Relaxed structures: BeF2

The amount of O in BeF2 was varied, by putting it in place of one F atom in cells of 27 and 9 atoms. In each cell the atoms and the lattice relaxed.

O substituting for F in BeF2 (P3121), 5.56% O, spin-polarized, relaxed in r2SCAN (VASP):
27
Lattice="-2.2872 4.0427 5.1296 -2.3521 -4.0796 5.1291 4.6947 0.038 5.1549" pbc="T T T"
Be -1.096 -1.896 3.406
F -1.642 -0.556 3.951
F -1.106 -2.925 4.577
F 1.253 1.14 4.567
Be 2.15 0.008 5.136
F 1.25 -1.104 5.735
F -1.015 2.944 5.727
F -1.567 0.54 6.236
O 3.164 0.499 6.285
Be -1.033 1.86 6.838
Be 1.267 -2.17 6.868
F -1.929 -2.329 7.386
F 0.397 1.65 7.401
F -1.944 2.326 8.005
F 2.729 2.347 8.009
F 0.392 -1.676 8.054
Be -1.052 -1.866 8.576
Be 1.291 2.176 8.558
F -1.587 -0.532 9.144
F 0.745 3.521 9.094
F 1.292 1.16 9.726
Be -2.488 0.003 10.288
Be 2.194 0.03 10.279
F 1.312 -1.091 10.867
F -1.589 0.553 11.426
Be 1.325 -2.171 11.986
F 0.413 1.653 12.54

O substituting for F in BeF2 (P3121), 5.56% O, spin-polarized, relaxed in PBEsol (Quantum ESPRESSO):
27
Lattice="-2.3551 4.1247 5.2169 -2.4053 -4.1549 5.2179 4.8093 0.0284 5.2397" pbc="T T T"
Be -1.145 -1.965 3.463
F -1.648 -0.634 4.083
F -1.07 -3.043 4.59
F 1.36 1.1 4.582
Be 2.264 0.002 5.222
F 1.343 -1.07 5.878
F -0.999 3.061 5.88
F -1.597 0.63 6.285
O 3.255 0.561 6.356
Be 1.274 -2.166 6.985
Be -1.099 1.939 6.953
F -2.062 -2.356 7.588
F 2.681 -2.418 7.595
F 0.301 1.701 7.592
F 0.319 -1.7 8.122
F -2.089 2.367 8.072
F 2.697 2.354 8.059
Be -1.095 -1.933 8.726
Be 1.289 2.168 8.697
F 0.799 3.511 9.312
F -1.596 -0.615 9.374
F 1.37 1.105 9.825
Be 2.289 0.018 10.448
Be -2.512 0.008 10.464
F 1.406 -1.076 11.1
F -1.624 0.649 11.569
Be 1.337 -2.193 12.186

O substituting for F in BeF2 (P3121), 16.7% O, spin-polarized, relaxed in r2SCAN (VASP) (doubtful: two programs disagree under PBEsol):
9
Lattice="-2.2432 4.0456 -0.0268 -2.4375 -4.1583 -0.0271 0.0591 0.0009 5.1329" pbc="T T T"
Be -2.554 -0.037 -0.022
F -3.441 -1.139 0.607
O -1.519 0.5 1.085
Be -3.405 -2.28 1.666
F -1.951 -2.431 2.199
F -1.88 2.253 2.898
Be -1.103 -1.941 3.401
F -1.64 -0.591 3.934
F -3.431 1.061 4.52

O substituting for F in BeF2 (P3121), 16.7% O, spin-polarized, relaxed in PBEsol (Quantum ESPRESSO) (doubtful: two programs disagree under PBEsol):
9
Lattice="-2.3261 4.1001 -0.0289 -2.4905 -4.1937 -0.0205 0.055 -0.0046 5.2109" pbc="T T T"
Be -2.577 -0.028 -0.019
F -3.477 -1.107 0.647
O -1.568 0.562 1.079
Be -3.523 -2.263 1.696
F -2.099 -2.433 2.31
F -2.037 2.284 2.856
Be -1.149 -1.989 3.454
F -1.64 -0.643 4.06
F -3.467 1.031 4.543
